Computed properties of Sc2RuSn (P4/mmm)

The starting structure is a calculated one from the Alexandria database (agm001120955).

Structure relaxed by r2SCAN in our DFT code. Also run on that structure: the hybrid HSE06 (our DFT code). Relaxed separately: PBEsol (our DFT code) and the machine-learned potential MACE-MPA-0.

Computing times, on virtual CPUs of a shared AMD EPYC server
Method | k-points | One run
r2SCAN (our DFT code) | 11×11×5 | 26 s on 1 CPU
r2SCAN (VASP) | 11×11×5 | not given
PBEsol (our DFT code) | 11×11×5 | 18 s on 1 CPU
SCAN+rVV10 (VASP) | 11×11×5 | not given
r2SCAN+SOC (our DFT code) | 11×11×5 | 49 s on 1 CPU
HSE06 (our DFT code) | 10×10×5 | 54 s on 4 CPUs
HSE03 (our DFT code) | 10×10×5 | 63 s on 4 CPUs
MACE-MPA-0 | n/a | under 1 s on 1 CPU
One run is the wall time to compute the 4-atom cell from scratch, at fixed geometry with those k-points, plus any analysis of its bands, orbitals and charges, which differs between methods.

The Fermi velocity is from interpolated bands, which at times puts it 10 to 20% too low. HSE06 tends to make a metal's bands too wide and its moments too large, so a GGA is often nearer to measurement. The density of states is a broadened average over interpolated bands, and can be 20% or more from the value at the Fermi level itself.

Property | r2SCAN | HSE06 | PBEsol | MACE-MPA-0
Formation energy (eV/atom) | −0.667 | n/a | −0.640 | −0.632
Volume per atom (Å³) | 19.52 | n/a | 18.98 | 19.75
Bulk modulus (GPa) | n/a | n/a | n/a | 77
Density of states at E_F (states/eV per atom) | 0.30 | 0.25 | 0.33 | n/a
Highest phonon at Γ (cm⁻¹) | n/a | n/a | 288 | 234
Mean Fermi velocity (10⁵ m/s) | 5.3 | 6.3 | 4.8 | n/a

It has no band gap in r2SCAN, and the states at the Fermi level are mainly Sc d and Ru d. It has none in HSE06 or HSE03 either. With 15×15×6 k-points in place of 11×11×5, r2SCAN gives a density of states at E_F of 0.37 states/eV per atom.

At 0 K, PBEsol finds almost no stiffness against one strain.

The crystal is tetragonal (P4/mmm). Its primitive cell in POSCAR format:
Sc2RuSn
1.0
3.2823 0 0
0 3.2823 0
0 0 7.2485
Sc Ru Sn
2 1 1
Direct
0 0 0.2097
0 0 0.7903
0.5 0.5 0
0.5 0.5 0.5